Computed properties of RbNbS3 (Cmc21)

The starting structure is a calculated one from the Open Quantum Materials Database.

We optimised the atoms and lattice with plane-wave PBEsol in our DFT code, keeping the symmetry. We then ran the hybrid HSE06 (our DFT code) on the result. For comparison we relaxed it with the machine-learned potential SevenNet-0.

Computing times, on virtual CPUs of a shared AMD EPYC server
Method | k-points | One run
PBEsol (our DFT code) | 4×4×5 | 38 s on 1 CPU
r2SCAN (VASP) | 4×4×5 | not given
TASK (VASP) | 4×4×5 | not given
HSE06 (our DFT code) | 3×3×3 | 62 s on 1 CPU
SevenNet-0 | n/a | under 1 s on 1 CPU
PBEsol+DMFT (w2dynamics) | 6×6×6 | not given
One run is the wall time to compute the 10-atom cell from scratch, at fixed geometry with those k-points, plus any analysis of its bands, orbitals and charges, which differs between methods. DMFT's k-points and times are for primitive cells, which can have fewer atoms, and one run covers its bands and all the iterations of its loop.

The formation energy's elemental references include the S8 molecule.

data_RbNbS3
_symmetry_space_group_name_H-M 'Cmc21'
_symmetry_Int_Tables_number 36
_cell_length_a 7.024
_cell_length_b 12.132
_cell_length_c 5.885
_cell_angle_alpha 90
_cell_angle_beta 90
_cell_angle_gamma 90
loop_
_atom_site_label
_atom_site_fract_x
_atom_site_fract_y
_atom_site_fract_z
S1 0 0.6673 0.1042
S2 0.2363 0.4217 0.0676
Rb1 0 0.1611 0.0826
Nb1 0 0.467 0.3383

At 0 K, PBEsol finds it unstable, with imaginary vibration at the zone centre (down to 56i cm⁻¹).

Method | Band gap (eV) | Formation energy (eV/atom) | Volume per atom (Å³) | Highest TO phonon at Γ (cm⁻¹)
PBEsol | 0.00 | −1.114 | 25.07 | 445
HSE06 | 0.17 | n/a | n/a | n/a
SevenNet-0 | n/a | −1.055 | 27.53 | 476

It has no band gap in PBEsol. Dynamical mean-field theory (PBEsol+DMFT in w2dynamics; U = 3 eV and J = 0.48 eV on Nb d; a static U of 3 eV on S p) describes the paramagnet at 600 K. Such results depend on U and J, and some true Mott insulators stay metals. The paramagnet is a semimetal, or has a gap too narrow to survive at this temperature. It has no large unscreened d moment.